Tetragonal RuCo2Pd from first principles

RuCo2Pd was modelled from RuFe2Pd (P4/mmm; itself made from CoFe by substitution) by replacing Fe by Co.

PBEsol: plane-wave DFT (VASP), gave the structure
PET-OMat-S: machine-learned potential, relaxed for itself

Computing times, on virtual CPUs of a shared server
Method | k-points | One run
PBEsol (VASP) | 13×13×4 | 3.2 min on 4 CPUs
PET-OMat-S | n/a | under 1 s on 1 CPU
One run is the wall time to compute the 8-atom cell from scratch, at fixed geometry with those k-points, plus any analysis of its bands, orbitals and charges, which differs between methods.

A machine-learned potential finds that this structure, once disturbed, distorts and gains at least 69 meV per atom. Bulk RuCo2Pd was computed with one antiparallel order, which can lower its symmetry. At its relaxed geometry under PBEsol, the parallel order ends within 15 meV per magnetic atom, so the true order is left open.

Formation energy (eV/atom): PET-OMat-S gives 0.243
Volume per atom (Å³): PET-OMat-S gives 13.14

At 0 K, PET-OMat-S finds it unstable against strain. In PBEsol it is unstable against its elements.

The crystal is tetragonal (P4/mmm). Its 8-atom cell in extended XYZ format, in Å:
8
Lattice="3.0236 0 0 0 0 -3.0236 0 10.8422 0" pbc="T T T"
Co 0 3.95 0
Co 0 1.471 0
Co 0 9.371 0
Co 0 6.892 0
Ru 1.512 2.711 -1.512
Ru 1.512 8.132 -1.512
Pd 1.512 0 -1.512
Pd 1.512 5.421 -1.512